Relaxed structures: TiMoS2Se2

In TiMoS2Se2, one S atom in 8 (next to 3 Mo) was replaced by F, Cl or As. All runs used one cell of 24 atoms, in which the atoms and the lattice relaxed.

TiMoS2Se2 (P3m1), relaxed in rVV10 (our DFT code):
{"group": "P3m1", "cell": {"a": 3.363, "c": 12.575}, "sites": [["Mo", "1b", "1/3", "2/3", 0.7617], ["S", "1b", "1/3", "2/3", 0.1211], ["S", "1c", "2/3", "1/3", 0.8817], ["Se", "1b", "1/3", "2/3", 0.3733], ["Se", "1c", "2/3", "1/3", 0.6264], ["Ti", "1c", "2/3", "1/3", 0.2358]]}

F substituting for S (next to 3 Mo) in TiMoS2Se2 (P3m1), 1 in 8, relaxed in rVV10 (our DFT code):
{"group": "P3m1", "cell": {"a": 6.7, "c": 12.446}, "sites": [["F", "1a", 0, 0, 0.8616], ["Mo", "1c", "2/3", "1/3", 0.7619], ["Mo", "3d", 0.1679, 0.3358, 0.7637], ["S", "1c", "2/3", "1/3", 0.1207], ["S", "3d", 0.1667, 0.3333, 0.1198], ["S", "3d", 0.5003, 0.0005, 0.8842], ["Se", "1a", 0, 0, 0.6276], ["Se", "1c", "2/3", "1/3", 0.3757], ["Se", "3d", 0.0052, 0.5026, 0.6259], ["Se", "3d", 0.1665, 0.333, 0.375], ["Ti", "1a", 0, 0, 0.2356], ["Ti", "3d", 0.0003, 0.5001, 0.237]]}

Cl substituting for S (next to 3 Mo) in TiMoS2Se2 (P3m1), 1 in 8, relaxed in rVV10 (our DFT code):
{"group": "P3m1", "cell": {"a": 6.736, "c": 12.491}, "sites": [["Cl", "1a", 0, 0, 0.8876], ["Mo", "1c", "2/3", "1/3", 0.7581], ["Mo", "3d", 0.1699, 0.3399, 0.7602], ["S", "1c", "2/3", "1/3", 0.122], ["S", "3d", 0.1668, 0.3337, 0.1219], ["S", "3d", 0.5004, 0.0008, 0.88], ["Se", "1a", 0, 0, 0.6268], ["Se", "1c", "2/3", "1/3", 0.3757], ["Se", "3d", 0.0029, 0.5014, 0.6222], ["Se", "3d", 0.1665, 0.333, 0.3753], ["Ti", "1a", 0, 0, 0.2375], ["Ti", "3d", 0.5001, 0.0001, 0.238]]}

As substituting for S (next to 3 Mo) in TiMoS2Se2 (P3m1), 1 in 8, relaxed in rVV10 (our DFT code):
{"group": "P3m1", "cell": {"a": 6.775, "c": 12.421}, "sites": [["As", "1a", 0, 0, 0.8955], ["Mo", "1c", "2/3", "1/3", 0.7634], ["Mo", "3d", 0.1691, 0.3383, 0.7629], ["S", "1c", "2/3", "1/3", 0.1165], ["S", "3d", 0.0003, 0.5002, 0.882], ["S", "3d", 0.1656, 0.3313, 0.1191], ["Se", "1a", 0, 0, 0.6302], ["Se", "1c", "2/3", "1/3", 0.3706], ["Se", "3d", 0.1676, 0.3353, 0.3728], ["Se", "3d", 0.5013, 0.0026, 0.6255], ["Ti", "1a", 0, 0, 0.24], ["Ti", "3d", 0.5001, 0.0001, 0.2323]]}

As substituting for S (next to 3 Mo) in TiMoS2Se2 (P3m1), 1 in 8, relaxed in r2SCAN+rVV10 (VASP):
{"group": "P3m1", "cell": {"a": 6.69, "c": 12.414}, "sites": [["As", "1a", 0, 0, 0.8928], ["Mo", "1c", "2/3", "1/3", 0.7637], ["Mo", "3d", 0.1689, 0.3378, 0.763], ["S", "1c", "2/3", "1/3", 0.1174], ["S", "3d", 0.0004, 0.5002, 0.8808], ["S", "3d", 0.1659, 0.3319, 0.1194], ["Se", "1a", 0, 0, 0.6322], ["Se", "1c", "2/3", "1/3", 0.369], ["Se", "3d", 0.1674, 0.3348, 0.3707], ["Se", "3d", 0.5014, 0.0028, 0.6282], ["Ti", "1a", 0, 0, 0.2388], ["Ti", "3d", 0.5, 0, 0.2333]]}
